Computed properties of Ca5PdCu4 (P4/mmm)

This crystal was modelled from Ca5PdAg4 (P4/mmm) by replacing Ag by Cu.

Structure relaxed by r2SCAN in our DFT code. Also run on that structure: the hybrid HSE06 (our DFT code). Relaxed separately: PBEsol (our DFT code) and the machine-learned potential PET-OMAD-S.

Computing times, on virtual CPUs of a shared AMD EPYC server
Method | k-points | One run
r2SCAN (our DFT code) | 8×8×2 | 62 s on 1 CPU
r2SCAN (VASP) | 8×8×2 | not given
PBEsol (our DFT code) | 8×8×2 | 48 s on 1 CPU
OFR2 (VASP) | 8×8×2 | not given
HISS (our DFT code) | 8×8×2 | 2.3 min on 6 CPUs
HSE06 (our DFT code) | 8×8×2 | 1.8 min on 6 CPUs
PET-OMAD-S | n/a | under 1 s on 1 CPU
One run is the wall time to compute the 10-atom cell from scratch, at fixed geometry with those k-points, plus any analysis of its bands, orbitals and charges, which differs between methods.

HSE06 tends to make a metal's bands too wide and its moments too large, so a GGA is often nearer to measurement. The density of states is a broadened average over interpolated bands, and can be 20% or more from the value at the Fermi level itself.

Property | r2SCAN | HSE06 | PBEsol | PET-OMAD-S
Formation energy (eV/atom) | −0.130 | n/a | −0.124 | −0.130
Volume per atom (Å³) | 21.99 | n/a | 21.26 | 21.28
Bulk modulus (GPa) | n/a | n/a | 45 | 45
Density of states at E_F (states/eV per atom) | 0.59 | 0.50 | 0.61 | n/a
Shear modulus (GPa) | n/a | n/a | 22 | 21
Debye temperature from elasticity (K) | n/a | n/a | 271 | 265
Highest phonon at Γ (cm⁻¹) | n/a | n/a | 223 | 216

It has no band gap in r2SCAN. It has none in HISS or HSE06 either.

At 0 K, PBEsol finds no imaginary vibration at the zone centre.

The crystal is tetragonal (P4/mmm). Its primitive cell in POSCAR format:
Ca5PdCu4
1.0
3.541 0 0
0 0 -3.541
0 17.5352 0
Ca Pd Cu
5 1 4
Direct
0 0 0
0 0 0.2005
0 0 0.7995
0 0 0.4026
0 0 0.5974
0.5 0.5 0.5
0.5 0.5 0.1006
0.5 0.5 0.8994
0.5 0.5 0.301
0.5 0.5 0.699